Orthorhombic Nb2WMo5 from first principles

The starting structure is that of Mo (Im-3m), with 1/4 of the Mo replaced by Nb and 1/8 of the Mo replaced by W in one ordered arrangement.

How was it computed?
r2SCAN: meta-GGA DFT (our DFT code), gave the structure
HSE06: hybrid DFT (our DFT code), at the r2SCAN geometry
PBEsol: plane-wave DFT (our DFT code), relaxed for itself
RPA@r2SCAN: random-phase approximation (VASP), at the r2SCAN geometry

Computing times, on virtual CPUs of a shared AMD EPYC server
Method | k-points | One run
r2SCAN (our DFT code) | 12×12×12 | 2.4 min on 2 CPUs
r2SCAN (VASP) | 12×12×12 | not given
PBEsol (our DFT code) | 12×12×12 | 2.4 min on 1 CPU
SCAN+rVV10 (VASP) | 12×12×12 | not given
r2SCAN+rVV10 (our DFT code) | 12×12×12 | 86 s on 2 CPUs
HSE06 (our DFT code) | 10×10×10 | 3.4 min on 16 CPUs
RPA@r2SCAN (VASP) | n/a | not given
One run is the wall time to compute the 8-atom cell from scratch, at fixed geometry with those k-points, plus any analysis of its bands, orbitals and charges, which differs between methods. The RPA's time for a cell covers about twenty starts of its program, on the primitive cell and several k-meshes, which count as one run.

The RPA's numerical error is about 5 meV per atom in a crystal with a clear gap and 15 in one without, or at times three times that, so it doesn't resolve smaller differences. HSE06 tends to make a metal's bands too wide and its moments too large, so a GGA is often nearer to measurement. The density of states is a broadened average over interpolated bands, and can be 20% or more from the value at the Fermi level itself.

What does the calculation predict?
Method | Formation energy (eV/atom) | Volume per atom (Å³) | Density of states at E_F (states/eV per atom)
r2SCAN | −0.070 | 16.19 | 0.45
HSE06 | n/a | n/a | 0.38
PBEsol | −0.069 | 15.86 | 0.48
RPA@r2SCAN | −0.060 | n/a | n/a

It has no band gap in r2SCAN. It has none in HSE06 either.

What is known of its stability?
At 0 K, the machine-learned potential MACE-MPA-0 finds no imaginary vibration in a supercell of 64 atoms.

Where are the atoms?
The crystal is orthorhombic, Imm2 (No. 44), with a = 3.185 Å, b = 4.500 Å, c = 18.075 Å. Its sites are Nb 2a (0, 0, 0.9977), 2b (1/2, 0, 0.1280); Mo 2a (0, 0, 0.4992), 2b (1/2, 0, 0.3737), 2a (0, 0, 0.2525), 2a (0, 0, 0.7510), 2b (0, 1/2, 0.1258); W 2b (0, 1/2, 0.3722).